Tetragonal TaPt6Ga from first principles

The starting structure is a calculated one from the Alexandria database (agm005754811).

Method
Our DFT code relaxed the cell in r2SCAN, with our DFT code's soft PAW datasets, plane waves to 500 eV, Gaussian smearing of 0.1 eV. A copy was also relaxed with the hybrid HSE06 (our DFT code) and PBEsol (our DFT code).

Computing times, on virtual CPUs of a shared AMD EPYC server
Method | k-points | One run
r2SCAN (our DFT code) | 9×9×5 | 52 s on 1 CPU
r2SCAN (VASP) | 9×9×5 | not given
PBEsol (our DFT code) | 9×9×5 | 36 s on 1 CPU
LAK (VASP) | 9×9×5 | not given
TM (VASP) | 9×9×5 | not given
HSE06 (our DFT code) | 7×7×4 | 50 s on 4 CPUs
One run is the wall time to compute the 8-atom cell from scratch, at fixed geometry with those k-points, plus any analysis of its bands, orbitals and charges, which differs between methods.

HSE06 tends to make a metal's bands too wide and its moments too large, so a GGA is often nearer to measurement. The density of states is a broadened average over interpolated bands, and can be 20% or more from the value at the Fermi level itself.

Properties
Formation energy (eV/atom): r2SCAN gives −0.644, HSE06 gives −0.779, PBEsol gives −0.628
Volume per atom (Å³): r2SCAN gives 15.33, HSE06 gives 15.23, PBEsol gives 15.11
Bulk modulus (GPa): r2SCAN gives 253, HSE06 gives 255, PBEsol gives 262
Density of states at E_F (states/eV per atom): r2SCAN gives 0.19, HSE06 gives 0.12, PBEsol gives 0.21
Shear modulus (GPa): r2SCAN gives 94, HSE06 gives 102, PBEsol gives 100
Debye temperature from elasticity (K): r2SCAN gives 298, HSE06 gives 308, PBEsol gives 305

It has no band gap in r2SCAN, and the states at the Fermi level are mainly Pt d. It has none in HSE06 either.

Stability
At 0 K, PBEsol finds no imaginary vibration at the zone centre.

Structure
{"space_group": "P4/mmm (No. 123)", "abc_angstrom": [3.95, 3.95, 7.858], "angles": [90, 90, 90], "sites": [["Ga", "1b", 0, 0, 0.5], ["Ta", "1a", 0, 0, 0], ["Pt", "1c", 0.5, 0.5, 0], ["Pt", "1d", 0.5, 0.5, 0.5], ["Pt", "4i", 0, 0.5, 0.2457]]}